Tetragonal Al4Ni3Ag from first principles

Al4Ni3Ag was derived from Co4Ni3Ag (P-4m2; itself made from Ni by substitution) by replacing Co by Al.

Method
VASP relaxed the cell in r2SCAN, with PBE PAW potentials (Al, Ni, Ag), a 450 eV cutoff, Gaussian smearing of 0.1 eV. A copy was also relaxed with the machine-learned potential MACE-MPA-0.

Computing times, on virtual CPUs of a shared Intel Xeon server
Method | k-points | One run
r2SCAN (VASP) | 10×10×5 | 2.4 min on 4 CPUs
r2SCAN-L (VASP) | 10×10×5 | 3.4 min on 1 CPU
MACE-MPA-0 | n/a | under 1 s on 1 CPU
One run is the wall time to compute the 8-atom cell from scratch, at fixed geometry with those k-points, plus any analysis of its bands, orbitals and charges, which differs between methods.

The properties listed below are for a state with no moment on Ni. The density of states is a broadened average over interpolated bands, and can be 20% or more from the value at the Fermi level itself.

Structure
{"space_group": "P-4m2 (No. 115)", "abc_angstrom": [3.692, 3.692, 7.752], "angles": [90, 90, 90], "sites": [["Al", "1c", 0.5, 0.5, 0.5], ["Al", "1d", 0, 0, 0.5], ["Al", "2g", 0.5, 0, 0.2229], ["Ni", "2g", 0, 0.5, 0.2829], ["Ni", "1b", 0.5, 0.5, 0], ["Ag", "1a", 0, 0, 0]]}

Properties
Method | Formation energy (eV/atom) | Volume per atom (Å³) | Bulk modulus (GPa) | Density of states at E_F (states/eV per atom)
r2SCAN | −0.314 | 13.21 | n/a | 0.33
MACE-MPA-0 | −0.319 | 13.50 | 128 | n/a

It has no band gap in r2SCAN, and the states at the Fermi level are mainly Ni d. The force field EAM disagrees on the volume per atom, giving 14.88 Å³.

Stability
At 0 K, MACE-MPA-0 finds no imaginary vibration in a supercell of 32 atoms.